Relaxed structures: CdZn3S3Se

One point defect at a time was put into CdZn3S3Se: S-on-Se antisite; O interstitial. The perfect cell has 32 atoms. Its lattice was held, and the atoms relaxed.

CdZn3S3Se (Cm), relaxed in r2SCAN+D3(BJ)-ATM:
{"group": "Cm", "cell": {"a": 14.582, "b": 3.912, "c": 6.812, "beta": 117.74}, "sites": [["Cd", "2a", 0.2523, 0.5, 0.0862], ["S", "2a", 0.18, 0, 0.8307], ["S", "2a", 0.1855, 0.5, 0.3669], ["S", "2a", 0.4473, 0.5, 0.2786], ["Se", "2a", 0.4354, 0, 0.7714], ["Zn", "2a", 0.0003, 0, 0.6587], ["Zn", "2a", 0.0047, 0.5, 0.1786], ["Zn", "2a", 0.2445, 0, 0.5788]]}

A neutral S-on-Se antisite in CdZn3S3Se (Cm), 32-atom cell, relaxed in HSE06:
32
Lattice="0 7.9076 0 3.2076 3.9538 -6.082 -11.4878 3.9538 -6.081" pbc="T T T"
Zn -8.774 9.895 -11.067
Zn -8.774 13.828 -11.067
S -6.708 9.898 -9.916
S -6.708 13.825 -9.916
Zn -6.543 7.908 -8.639
Zn -6.457 11.861 -8.594
Zn -10.393 7.908 -8.154
Zn -10.375 11.861 -8.158
Zn -3.081 5.877 -8.144
Zn -3.081 9.938 -8.144
Se -4.347 7.908 -7.473
S -4.337 11.861 -7.467
S -0.968 5.919 -7.105
S -8.298 7.908 -7.099
S -0.968 9.896 -7.105
S -8.267 11.861 -7.104
Cd -0.697 3.954 -5.556
Cd -8.067 5.931 -5.564
Cd -0.731 7.908 -5.58
Cd -8.067 9.885 -5.564
Zn -4.647 3.954 -5.062
Zn -4.659 7.908 -5
S 1.549 3.954 -4.387
S -5.82 5.929 -4.39
S 1.522 7.908 -4.398
S -5.82 9.886 -4.39
S -2.597 3.954 -3.875
S -2.592 7.908 -3.86
Zn -2.419 1.978 -2.568
Zn -2.419 5.929 -2.568
Se -0.214 1.974 -1.389
Se -0.214 5.934 -1.389

A neutral S-on-Se antisite in CdZn3S3Se (Cm), 32-atom cell, relaxed in PBEsol:
32
Lattice="0 7.8035 0 3.1671 3.9017 -6.0062 -11.3671 3.9017 -6.0179" pbc="T T T"
Zn -8.684 9.766 -10.94
Zn -8.684 13.645 -10.94
S -6.646 9.769 -9.798
S -6.646 13.642 -9.798
Zn -6.478 7.803 -8.541
Zn -6.389 11.705 -8.494
Zn -10.269 11.705 -8.071
Zn -3.057 5.797 -8.049
Zn -3.057 9.81 -8.049
Se -4.31 7.803 -7.388
S -4.3 11.705 -7.381
S -0.969 5.84 -7.029
S -8.219 7.803 -7.028
S -0.969 9.767 -7.029
S -8.187 11.705 -7.035
Cd -0.687 3.902 -5.484
Cd -7.979 5.852 -5.5
Cd -0.723 7.803 -5.511
Cd -7.979 9.755 -5.5
Zn -4.597 3.902 -5.008
Zn -4.611 7.803 -4.943
S 1.536 3.902 -4.331
S -5.755 5.85 -4.34
S 1.506 7.803 -4.343
S -5.755 9.757 -4.34
S -2.575 3.902 -3.829
S -2.57 7.803 -3.814
Zn -2.394 1.953 -2.54
Zn -2.394 5.851 -2.54
Zn 1.079 3.902 -2.049
Se -0.218 1.948 -1.372
Se -0.218 5.856 -1.372

A neutral S-on-Se antisite in CdZn3S3Se (Cm), 32-atom cell, relaxed in r2SCAN:
32
Lattice="0 7.8562 0 3.1894 3.9281 -6.0499 -11.4454 3.9281 -6.0609" pbc="T T T"
Zn -8.742 9.831 -11.019
Zn -8.742 13.738 -11.019
S -6.693 9.834 -9.868
S -6.693 13.735 -9.868
Zn -6.523 7.856 -8.601
Zn -6.437 11.784 -8.556
Zn -3.078 5.838 -8.108
Zn -3.078 9.875 -8.108
Zn -10.341 11.784 -8.128
Se -4.34 7.856 -7.441
S -4.33 11.784 -7.435
S -0.976 5.88 -7.084
S -8.276 7.856 -7.084
S -0.976 9.833 -7.084
S -8.245 11.784 -7.089
Cd -0.726 7.856 -5.551
Cd -0.692 3.928 -5.525
Cd -8.034 5.892 -5.54
Cd -8.034 9.82 -5.54
Zn -4.628 3.928 -5.042
Zn -4.64 7.856 -4.978
S 1.549 3.928 -4.361
S -5.792 5.89 -4.37
S 1.52 7.856 -4.371
S -5.792 9.822 -4.37
S -2.595 3.928 -3.854
S -2.589 7.856 -3.839
Zn -2.412 1.965 -2.557
Zn -2.412 5.891 -2.557
Zn 1.087 3.928 -2.064
Se -0.219 1.961 -1.382
Se -0.219 5.895 -1.382

A neutral S-on-Se antisite in CdZn3S3Se (Cm), 32-atom cell, relaxed in r2SCAN+D3(BJ)-ATM:
32
Lattice="0 7.8232 0 3.1766 3.9116 -6.0258 -11.4052 3.9116 -6.0396" pbc="T T T"
Zn -8.711 9.79 -10.979
Zn -8.711 13.68 -10.979
S -6.671 9.793 -9.831
S -6.671 13.677 -9.831
Zn -6.501 7.823 -8.57
Zn -6.414 11.735 -8.523
Zn -3.07 5.813 -8.077
Zn -3.07 9.834 -8.077
Zn -10.306 11.735 -8.098
Se -4.327 7.823 -7.413
S -4.317 11.735 -7.407
S -0.976 5.855 -7.057
S -8.249 7.823 -7.058
S -0.976 9.792 -7.057
S -8.218 11.735 -7.064
Cd -0.688 3.912 -5.502
Cd -8.004 5.867 -5.518
Cd -0.723 7.823 -5.528
Cd -8.004 9.779 -5.518
Zn -4.611 3.912 -5.025
Zn -4.623 7.823 -4.96
S -5.771 5.865 -4.354
S 1.514 7.823 -4.354
S -5.771 9.782 -4.354
S 1.544 3.912 -4.344
S -2.587 3.912 -3.84
S -2.58 7.823 -3.825
Zn -2.403 1.957 -2.548
Zn -2.403 5.866 -2.548
Zn 1.081 3.912 -2.055
Se -0.22 1.953 -1.377
Se -0.22 5.87 -1.377

A neutral O interstitial in CdZn3S3Se (Cm), 32-atom cell, relaxed in HSE06:
33
Lattice="0 7.9076 0 3.2076 3.9538 -6.082 -11.4878 3.9538 -6.081" pbc="T T T"
Zn -8.519 14.115 -11.282
Zn -8.779 9.748 -11.005
S -6.702 9.94 -9.927
S -6.628 13.938 -9.943
Zn -6.503 11.936 -8.669
Zn -6.48 7.981 -8.614
Zn -3.043 5.948 -8.158
Zn -10.308 12.097 -8.171
Zn -10.346 7.989 -8.108
Zn -2.988 9.915 -8.112
Se -4.333 11.884 -7.457
Se -4.312 7.942 -7.423
S -0.964 5.876 -7.095
S -8.243 7.988 -7.084
S -8.235 11.993 -7.118
S -0.917 9.826 -7.027
Cd -8.007 9.999 -5.606
Cd -0.687 3.92 -5.534
Cd -8.029 6.023 -5.534
Cd -0.941 7.806 -5.525
O 1.973 8.567 -5.442
Zn -4.612 4.009 -4.974
Zn -4.674 7.958 -4.952
S 1.546 3.879 -4.352
S -5.802 5.967 -4.351
S 1.317 7.593 -4.36
S -5.803 9.954 -4.382
S -2.558 3.996 -3.822
S -2.672 7.945 -3.743
Zn -2.386 2.042 -2.511
Zn -2.37 5.948 -2.485
Se -0.068 6.116 -1.596
Se -0.199 2.089 -1.321

A neutral O interstitial in CdZn3S3Se (Cm), 32-atom cell, relaxed in PBEsol:
33
Lattice="0 7.8035 0 3.1671 3.9017 -6.0062 -11.3671 3.9017 -6.0179" pbc="T T T"
Zn -8.411 13.931 -11.19
Zn -8.698 9.61 -10.86
S -6.644 9.804 -9.805
S -6.57 13.75 -9.831
Zn -6.436 11.777 -8.573
Zn -6.416 7.87 -8.515
Zn -3.019 5.867 -8.06
Zn -10.19 11.985 -8.103
Zn -10.234 7.885 -8.023
Zn -2.955 9.778 -8.006
Se -4.296 11.722 -7.369
Se -4.277 7.833 -7.331
S -0.966 5.794 -7.01
S -8.161 7.879 -7.009
S -8.154 11.843 -7.048
S -0.912 9.675 -6.933
Cd -0.678 3.86 -5.462
Cd -7.94 5.943 -5.46
O 1.947 8.451 -5.461
Cd -7.921 9.872 -5.547
Cd -0.953 7.684 -5.425
Zn -4.563 3.957 -4.916
Zn -4.633 7.855 -4.89
S 1.532 3.802 -4.298
S -5.736 5.886 -4.293
S 1.305 7.507 -4.32
S -5.743 9.827 -4.33
S -2.536 3.946 -3.774
S -2.67 7.845 -3.67
Zn -2.36 2.026 -2.472
Zn -2.348 5.865 -2.448
Se -0.054 6.056 -1.62
Se -0.208 2.079 -1.288

A neutral O interstitial in CdZn3S3Se (Cm), 32-atom cell, relaxed in r2SCAN:
33
Lattice="0 7.8562 0 3.1894 3.9281 -6.0499 -11.4454 3.9281 -6.0609" pbc="T T T"
Zn -8.484 14.012 -11.253
Zn -8.751 9.681 -10.945
S -6.69 9.869 -9.875
S -6.623 13.835 -9.9
Zn -6.463 7.919 -8.578
Zn -6.484 11.851 -8.629
Zn -3.036 5.91 -8.119
Zn -10.309 7.935 -8.081
Zn -2.981 9.849 -8.072
Zn -10.268 12.041 -8.144
Se -4.306 7.888 -7.39
Se -4.324 11.806 -7.424
S -0.969 5.842 -7.069
S -8.22 7.932 -7.066
S -8.212 11.918 -7.098
S -0.92 9.762 -7.003
Cd -7.975 9.933 -5.582
Cd -0.678 3.897 -5.503
Cd -7.994 5.984 -5.503
Cd -0.939 7.759 -5.488
O 1.935 8.511 -5.457
Zn -4.592 3.984 -4.952
Zn -4.655 7.909 -4.929
S -5.777 9.892 -4.36
S 1.549 3.836 -4.327
S -5.77 5.928 -4.328
S 1.315 7.545 -4.329
S -2.554 3.975 -3.802
S -2.673 7.901 -3.715
Zn -2.377 2.037 -2.496
Zn -2.36 5.913 -2.474
Se -0.063 6.084 -1.606
Se -0.207 2.083 -1.304

A neutral O interstitial in CdZn3S3Se (Cm), 32-atom cell, relaxed in r2SCAN+D3(BJ)-ATM:
33
Lattice="0 7.8232 0 3.1766 3.9116 -6.0258 -11.4052 3.9116 -6.0396" pbc="T T T"
Zn -8.449 13.95 -11.225
Zn -8.724 9.633 -10.902
S -6.602 13.774 -9.865
S -6.67 9.825 -9.837
Zn -6.461 11.8 -8.599
Zn -6.442 7.881 -8.546
Zn -3.028 5.885 -8.086
Zn -10.226 12.006 -8.122
Zn -10.275 7.901 -8.049
Zn -2.972 9.807 -8.038
Se -4.294 7.855 -7.36
Se -4.312 11.755 -7.395
S -8.183 11.873 -7.073
S -0.969 5.817 -7.039
S -8.194 7.899 -7.039
S -0.918 9.717 -6.972
Cd -7.946 9.895 -5.563
Cd -0.675 3.879 -5.479
Cd -7.965 5.961 -5.477
Cd -0.942 7.724 -5.457
O 1.932 8.467 -5.457
Zn -4.575 3.968 -4.934
Zn -4.642 7.877 -4.91
S 1.544 3.808 -4.309
S -5.75 5.903 -4.309
S 1.311 7.515 -4.317
S -5.758 9.852 -4.343
S -2.545 3.961 -3.787
S -2.67 7.87 -3.694
Zn -2.369 2.033 -2.483
Zn -2.351 5.889 -2.46
Se -0.057 6.066 -1.614
Se -0.21 2.077 -1.295
